Relaxed structures: MoPt2Ag

In MoPt2Ag, every Pt atom was replaced by Cu, Ru or Au. Each began in the structure of MoPt2Ag, and the atoms and the lattice relaxed within its symmetry.

MoCu2Ag (P4/mmm), relaxed in r2SCAN:
{"group": "P4/mmm", "cell": {"a": 2.667, "c": 7.838}, "sites": [["Ag", "1b", 0, 0, 0.5], ["Cu", "2h", 0.5, 0.5, 0.2462], ["Mo", "1a", 0, 0, 0]]}

MoRu2Ag (P4/mmm), unstable to distortion according to a learned potential, relaxed in r2SCAN:
{"group": "P4/mmm", "cell": {"a": 2.75, "c": 7.972}, "sites": [["Ag", "1b", 0, 0, 0.5], ["Mo", "1a", 0, 0, 0], ["Ru", "2h", 0.5, 0.5, 0.2311]]}

MoAu2Ag (P4/mmm), unstable to distortion according to a learned potential, relaxed in r2SCAN:
{"group": "P4/mmm", "cell": {"a": 2.813, "c": 8.448}, "sites": [["Ag", "1b", 0, 0, 0.5], ["Au", "2h", 0.5, 0.5, 0.2414], ["Mo", "1a", 0, 0, 0]]}

MoCu2Ag (P4/mmm), held on the lattice of MoPt2Ag, relaxed in PBEsol:
{"group": "P4/mmm", "cell": {"a": 2.781, "c": 7.929}, "sites": [["Ag", "1b", 0, 0, 0.5], ["Cu", "2h", 0.5, 0.5, 0.2402], ["Mo", "1a", 0, 0, 0]]}

MoCu2Ag (P4/mmm), held on the lattice of MoPt2Ag, relaxed in r2SCAN:
{"group": "P4/mmm", "cell": {"a": 2.798, "c": 8.006}, "sites": [["Ag", "1b", 0, 0, 0.5], ["Cu", "2h", 0.5, 0.5, 0.2386], ["Mo", "1a", 0, 0, 0]]}
